Relaxed structures: PbGe3O8

In PbGe3O8, one Ge atom in 6 (site 2 of 2) was replaced by Ga or Sb. All runs used one cell of 24 atoms, in which the atoms and the lattice relaxed.

Ga substituting for Ge (site 2 of 2) in PbGe3O8 (Immm), 1 in 6, spin-polarized, relaxed in PBEsol (VASP):
24
Lattice="-6.0835 0 0 0 -6.4353 0 0 0 6.5545" pbc="T T T"
O -4.415 -4.506 0
O -1.704 -4.498 0
Ge -3.042 -3.218 0
Pb -0.026 -3.218 0
O -4.415 -1.93 0
O -1.704 -1.938 0
Ge -4.561 0 0
Ga -1.519 0 0
O -3.104 0 1.189
O -6.019 0 1.258
O -3.042 -3.218 2.06
O 0 -3.218 2.107
O -4.705 -5.114 3.277
O -1.354 -5.135 3.277
Ge -4.574 -3.218 3.277
Ge -1.503 -3.218 3.277
O -4.705 -1.322 3.277
O -1.354 -1.301 3.277
Ge -6.056 0 3.277
Pb -3.035 0 3.277
O 0 -3.218 4.447
O -3.042 -3.218 4.494
O -6.019 0 5.296
O -3.104 0 5.366

Sb substituting for Ge (site 2 of 2) in PbGe3O8 (Immm), 1 in 6, relaxed in PBEsol (VASP):
24
Lattice="-6.1688 0 0 0 -6.494 0 0 0 6.6683" pbc="T T T"
O -4.465 -4.572 0
O -1.71 -4.509 0
Pb -6.139 -3.247 0
Ge -3.12 -3.247 0
O -1.71 -1.985 0
O -4.465 -1.922 0
Ge -4.595 0 0
Sb -1.541 0 0
O -3.138 0 1.214
O -6.101 0 1.266
O -3.091 -3.247 2.094
O -0.01 -3.247 2.14
O -4.786 -5.182 3.334
O -1.382 -5.199 3.334
Ge -4.653 -3.247 3.334
Ge -1.528 -3.247 3.334
O -4.786 -1.312 3.334
O -1.382 -1.295 3.334
Ge -6.153 0 3.334
Pb -3.095 0 3.334
O -0.01 -3.247 4.528
O -3.091 -3.247 4.574
O -6.101 0 5.403
O -3.138 0 5.454
